Crystal record: BaHfSbP (Cm)

This crystal was built from BaHfP2 (R-3m) by replacing 50% of the P by Sb in an ordered pattern.

r2SCAN: meta-GGA DFT, gave the structure
HSE06: hybrid DFT, relaxed for itself
PBEsol: plane-wave DFT, relaxed for itself

Computing times, on virtual CPUs of a shared AMD EPYC server
Method | k-points | One run
r2SCAN | 5×5×4 | 2.9 min on 1 CPU
PBEsol | 5×5×4 | 97 s on 1 CPU
r2SCAN+SOC | 5×5×4 | 4.8 min on 4 CPUs
HSE06 | 5×5×4 | 1.9 min on 8 CPUs
One run is the wall time to compute the 12-atom cell from scratch, at fixed geometry with those k-points, plus any analysis of its bands, orbitals and charges, which differs between methods.

The formation energy's elemental references include orthorhombic P. HSE06 tends to make a metal's bands too wide and its moments too large, so a GGA is often nearer to measurement. The density of states is a broadened average over interpolated bands, and can be 20% or more from the value at the Fermi level itself.

Property | r2SCAN | HSE06 | PBEsol
Formation energy (eV/atom) | −1.087 | −1.050 | −0.930
Volume per atom (Å³) | 28.37 | 28.24 | 27.09
Bulk modulus (GPa) | n/a | n/a | 62
Density of states within 0.4 eV of E_F (states/eV per atom) | 0.21 | 0.16 | 0.32
Shear modulus (GPa) | n/a | n/a | 32
Debye temperature from elasticity (K) | n/a | n/a | 233

It has no band gap in r2SCAN, and the states at the Fermi level are mainly Hf d and Sb p. It has none in HSE06 either.

At 0 K, r2SCAN finds no imaginary vibration at the zone centre. Its r2SCAN energy of mixing from BaHfP2 and BaHfSb2 in the R-3m structure is +38 meV/atom.

The crystal is monoclinic (Cm). Its primitive cell in extended XYZ format, in Å:
12
Lattice="-6.3087 -3.6423 0.0535 6.2674 -3.5709 -0.0267 2.0541 1.1859 7.4893" pbc="T T T"
Sb -2.214 -3.559 5.29
Sb 2.079 -3.709 5.263
Sb -4.198 -2.424 2.266
P 0.009 0.005 5.134
P 4.131 -2.358 2.311
P -0.018 -2.457 2.338
Ba -0.165 -0.095 0.082
Ba 2.143 -3.535 0.038
Ba -2.031 -3.59 0.064
Hf -1.841 -1.063 3.693
Hf -0.204 -4.897 3.718
Hf 1.925 -1.299 3.692